Trigonal HfZrTi2W8 from first principles

The starting structure is that of ZrTiCr4 (P-3m1), with half of the Zr replaced by Hf and Cr replaced by W in one ordered arrangement.

The DFT code relaxed the cell in PBE, with the DFT code's soft PAW datasets, plane waves to 420 eV, Gaussian smearing of 0.1 eV. A copy was also relaxed with the machine-learned potential PET-MAD-S 1.6 and r2SCAN.

Computing times, on virtual CPUs of a shared Intel Xeon (Granite Rapids) server
Method | k-points | One run
PBE | 7×7×4 | 3.2 min on 1 CPU
r2SCAN | 7×7×4 | 72 s on 2 CPUs
PET-MAD-S 1.6 | n/a | under 1 s on 1 CPU
One run is the wall time to compute the 12-atom cell from scratch, at fixed geometry with those k-points, plus any analysis of its bands, orbitals and charges, which differs between methods.

The density of states is a broadened average over interpolated bands, and can be 20% or more from the value at the Fermi level itself. The k-mesh alone can make changes of about 3% in the density of states, so its trend here is hardly resolved.

The crystal is trigonal (P3m1). Its primitive cell in fractional coordinates:
a, b, c = 5.383, 5.383, 8.613 Å; α, β, γ = 90°, 90°, 120°
Ti 0.3333 0.6667 0.5578
Ti 0 0 0.4426
Zr 0 0 0.0622
Hf 0.3333 0.6667 0.937
W 0.6667 0.3333 0.5002
W 0.6667 0.3333 0.0001
W 0.3267 0.1633 0.7456
W 0.8367 0.6733 0.7456
W 0.8367 0.1633 0.7456
W 0.0068 0.5034 0.2545
W 0.4966 0.9932 0.2545
W 0.4966 0.5034 0.2545

Property | Method and value
Formation energy (eV/atom) | PBE gives −0.033, PET-MAD-S 1.6 gives −0.040, r2SCAN gives −0.025
Bulk modulus (GPa) | PBE gives 215, PET-MAD-S 1.6 gives 195
Density of states within 0.4 eV of E_F (states/eV per atom) | PBE gives 0.58, r2SCAN gives 0.51
Shear modulus (GPa) | PBE gives 83, PET-MAD-S 1.6 gives 94

At 0 K, PBE finds no imaginary vibration at the zone centre.